Relaxed structures: TiMoC2

In TiMoC2, every Ti atom was replaced by V, Zr or Hf. Each began in the structure of TiMoC2, and the atoms and the lattice relaxed within its symmetry.

TiMoC2 (R3m), relaxed in BLYP (VASP):
{"group": "R3m", "cell": {"a": 3.051, "c": 15.958}, "sites": [["C", "3a", 0, 0, 0.4096], ["C", "3a", 0, 0, 0.5773], ["Mo", "3a", 0, 0, 0.8241], ["Ti", "3a", 0, 0, 0.9999]]}

TiMoC2 (R3m), relaxed in mBEEF (VASP):
{"group": "R3m", "cell": {"a": 2.994, "c": 15.689}, "sites": [["C", "3a", 0, 0, 0.4097], ["C", "3a", 0, 0, 0.5773], ["Mo", "3a", 0, 0, 0.8241], ["Ti", "3a", 0, 0, 0.9998]]}

TiMoC2 (R3m), relaxed in HSE12s (our DFT code):
{"group": "R3m", "cell": {"a": 2.977, "c": 15.619}, "sites": [["C", "3a", 0, 0, 0.4228], ["C", "3a", 0, 0, 0.5903], ["Mo", "3a", 0, 0, 0.1757], ["Ti", "3a", 0, 0, 0.0001]]}

VMoC2 (R3m), relaxed in r2SCAN (our DFT code):
{"group": "R3m", "cell": {"a": 2.944, "c": 15.481}, "sites": [["C", "3a", 0, 0, 0.407], ["C", "3a", 0, 0, 0.5817], ["Mo", "3a", 0, 0, 0.8238], ["V", "3a", 0, 0, 0.9985]]}

VMoC2 (R3m), relaxed in PBEsol (our DFT code):
{"group": "R3m", "cell": {"a": 2.924, "c": 15.409}, "sites": [["C", "3a", 0, 0, 0.4184], ["C", "3a", 0, 0, 0.5928], ["Mo", "3a", 0, 0, 0.1764], ["V", "3a", 0, 0, 0.0014]]}

VMoC2 (R3m), relaxed in BLYP (VASP):
{"group": "R3m", "cell": {"a": 2.994, "c": 15.698}, "sites": [["C", "3a", 0, 0, 0.4072], ["C", "3a", 0, 0, 0.5815], ["Mo", "3a", 0, 0, 0.8238], ["V", "3a", 0, 0, 0.9985]]}

VMoC2 (R3m), relaxed in r2SCAN+SOC (our DFT code):
{"group": "R3m", "cell": {"a": 2.944, "c": 15.478}, "sites": [["C", "3a", 0, 0, 0.407], ["C", "3a", 0, 0, 0.5817], ["Mo", "3a", 0, 0, 0.8238], ["V", "3a", 0, 0, 0.9985]]}

VMoC2 (R3m), relaxed in mBEEF (VASP):
{"group": "R3m", "cell": {"a": 2.937, "c": 15.425}, "sites": [["C", "3a", 0, 0, 0.4073], ["C", "3a", 0, 0, 0.5817], ["Mo", "3a", 0, 0, 0.8237], ["V", "3a", 0, 0, 0.9984]]}

VMoC2 (R3m), relaxed in HSE06 (our DFT code):
{"group": "R3m", "cell": {"a": 2.92, "c": 15.367}, "sites": [["C", "3a", 0, 0, 0.4179], ["C", "3a", 0, 0, 0.5931], ["Mo", "3a", 0, 0, 0.1765], ["V", "3a", 0, 0, 0.0015]]}

VMoC2 (R3m), relaxed in HSE12s (our DFT code):
{"group": "R3m", "cell": {"a": 2.911, "c": 15.323}, "sites": [["C", "3a", 0, 0, 0.4177], ["C", "3a", 0, 0, 0.5933], ["Mo", "3a", 0, 0, 0.1765], ["V", "3a", 0, 0, 0.0015]]}

ZrMoC2 (R3m), relaxed in r2SCAN (our DFT code):
{"group": "R3m", "cell": {"a": 3.138, "c": 16.421}, "sites": [["C", "3a", 0, 0, 0.4286], ["C", "3a", 0, 0, 0.5838], ["Mo", "3a", 0, 0, 0.1766], ["Zr", "3a", 0, 0, 0]]}

ZrMoC2 (R3m), relaxed in PBEsol (our DFT code):
{"group": "R3m", "cell": {"a": 3.112, "c": 16.341}, "sites": [["C", "3a", 0, 0, 0.4167], ["C", "3a", 0, 0, 0.5711], ["Mo", "3a", 0, 0, 0.8231], ["Zr", "3a", 0, 0, 0.0001]]}

ZrMoC2 (R3m), relaxed in BLYP (VASP):
{"group": "R3m", "cell": {"a": 3.185, "c": 16.628}, "sites": [["C", "3a", 0, 0, 0.4158], ["C", "3a", 0, 0, 0.5718], ["Mo", "3a", 0, 0, 0.8234], ["Zr", "3a", 0, 0, 0]]}

ZrMoC2 (R3m), relaxed in r2SCAN+SOC (our DFT code):
{"group": "R3m", "cell": {"a": 3.138, "c": 16.421}, "sites": [["C", "3a", 0, 0, 0.4286], ["C", "3a", 0, 0, 0.5838], ["Mo", "3a", 0, 0, 0.1766], ["Zr", "3a", 0, 0, 0]]}

ZrMoC2 (R3m), relaxed in mBEEF (VASP):
{"group": "R3m", "cell": {"a": 3.126, "c": 16.337}, "sites": [["C", "3a", 0, 0, 0.4288], ["C", "3a", 0, 0, 0.5838], ["Mo", "3a", 0, 0, 0.1766], ["Zr", "3a", 0, 0, 0.9998]]}

ZrMoC2 (R3m), relaxed in HSE06 (our DFT code):
{"group": "R3m", "cell": {"a": 3.117, "c": 16.327}, "sites": [["C", "3a", 0, 0, 0.4165], ["C", "3a", 0, 0, 0.571], ["Mo", "3a", 0, 0, 0.8234], ["Zr", "3a", 0, 0, 0.0001]]}

ZrMoC2 (R3m), relaxed in HSE12s (our DFT code):
{"group": "R3m", "cell": {"a": 3.112, "c": 16.296}, "sites": [["C", "3a", 0, 0, 0.4292], ["C", "3a", 0, 0, 0.5835], ["Mo", "3a", 0, 0, 0.1765], ["Zr", "3a", 0, 0, 0.9998]]}

HfMoC2 (R3m), relaxed in r2SCAN (our DFT code):
{"group": "R3m", "cell": {"a": 3.115, "c": 16.292}, "sites": [["C", "3a", 0, 0, 0.4144], ["C", "3a", 0, 0, 0.573], ["Hf", "3a", 0, 0, 0.9999], ["Mo", "3a", 0, 0, 0.8237]]}

HfMoC2 (R3m), relaxed in PBEsol (our DFT code):
{"group": "R3m", "cell": {"a": 3.092, "c": 16.228}, "sites": [["C", "3a", 0, 0, 0.4151], ["C", "3a", 0, 0, 0.5726], ["Hf", "3a", 0, 0, 0], ["Mo", "3a", 0, 0, 0.8234]]}

HfMoC2 (R3m), relaxed in BLYP (VASP):
{"group": "R3m", "cell": {"a": 3.165, "c": 16.501}, "sites": [["C", "3a", 0, 0, 0.4141], ["C", "3a", 0, 0, 0.5732], ["Hf", "3a", 0, 0, 0.9999], ["Mo", "3a", 0, 0, 0.8238]]}

HfMoC2 (R3m), relaxed in r2SCAN+SOC (our DFT code):
{"group": "R3m", "cell": {"a": 3.114, "c": 16.287}, "sites": [["C", "3a", 0, 0, 0.427], ["C", "3a", 0, 0, 0.5857], ["Hf", "3a", 0, 0, 0.0001], ["Mo", "3a", 0, 0, 0.1763]]}

HfMoC2 (R3m), relaxed in mBEEF (VASP):
{"group": "R3m", "cell": {"a": 3.097, "c": 16.177}, "sites": [["C", "3a", 0, 0, 0.427], ["C", "3a", 0, 0, 0.5858], ["Hf", "3a", 0, 0, 0.9999], ["Mo", "3a", 0, 0, 0.1763]]}

HfMoC2 (R3m), relaxed in HSE06 (our DFT code):
{"group": "R3m", "cell": {"a": 3.101, "c": 16.244}, "sites": [["C", "3a", 0, 0, 0.4278], ["C", "3a", 0, 0, 0.5848], ["Hf", "3a", 0, 0, 0], ["Mo", "3a", 0, 0, 0.1763]]}

HfMoC2 (R3m), relaxed in HSE12s (our DFT code):
{"group": "R3m", "cell": {"a": 3.096, "c": 16.218}, "sites": [["C", "3a", 0, 0, 0.428], ["C", "3a", 0, 0, 0.5847], ["Hf", "3a", 0, 0, 0], ["Mo", "3a", 0, 0, 0.1763]]}

VMoC2 (R3m), held on the lattice of TiMoC2, relaxed in r2SCAN (our DFT code):
{"group": "R3m", "cell": {"a": 3.005, "c": 15.751}, "sites": [["C", "3a", 0, 0, 0.4074], ["C", "3a", 0, 0, 0.5812], ["Mo", "3a", 0, 0, 0.8238], ["V", "3a", 0, 0, 0.9986]]}

VMoC2 (R3m), held on the lattice of TiMoC2, relaxed in PBEsol (our DFT code):
{"group": "R3m", "cell": {"a": 2.984, "c": 15.671}, "sites": [["C", "3a", 0, 0, 0.4077], ["C", "3a", 0, 0, 0.5811], ["Mo", "3a", 0, 0, 0.8235], ["V", "3a", 0, 0, 0.9987]]}

VMoC2 (R3m), held on the lattice of TiMoC2, relaxed in BLYP (VASP):
{"group": "R3m", "cell": {"a": 3.051, "c": 15.958}, "sites": [["C", "3a", 0, 0, 0.4076], ["C", "3a", 0, 0, 0.5811], ["Mo", "3a", 0, 0, 0.8237], ["V", "3a", 0, 0, 0.9986]]}

VMoC2 (R3m), held on the lattice of TiMoC2, relaxed in r2SCAN+SOC (our DFT code):
{"group": "R3m", "cell": {"a": 3.005, "c": 15.752}, "sites": [["C", "3a", 0, 0, 0.4074], ["C", "3a", 0, 0, 0.5812], ["Mo", "3a", 0, 0, 0.8238], ["V", "3a", 0, 0, 0.9986]]}

VMoC2 (R3m), held on the lattice of TiMoC2, relaxed in mBEEF (VASP):
{"group": "R3m", "cell": {"a": 2.994, "c": 15.689}, "sites": [["C", "3a", 0, 0, 0.4077], ["C", "3a", 0, 0, 0.5811], ["Mo", "3a", 0, 0, 0.8236], ["V", "3a", 0, 0, 0.9986]]}

VMoC2 (R3m), held on the lattice of TiMoC2, relaxed in HSE06 (our DFT code):
{"group": "R3m", "cell": {"a": 2.984, "c": 15.657}, "sites": [["C", "3a", 0, 0, 0.4183], ["C", "3a", 0, 0, 0.5927], ["Mo", "3a", 0, 0, 0.1767], ["V", "3a", 0, 0, 0.0013]]}

VMoC2 (R3m), held on the lattice of TiMoC2, relaxed in HSE12s (our DFT code):
{"group": "R3m", "cell": {"a": 2.977, "c": 15.619}, "sites": [["C", "3a", 0, 0, 0.407], ["C", "3a", 0, 0, 0.5819], ["Mo", "3a", 0, 0, 0.8234], ["V", "3a", 0, 0, 0.9987]]}
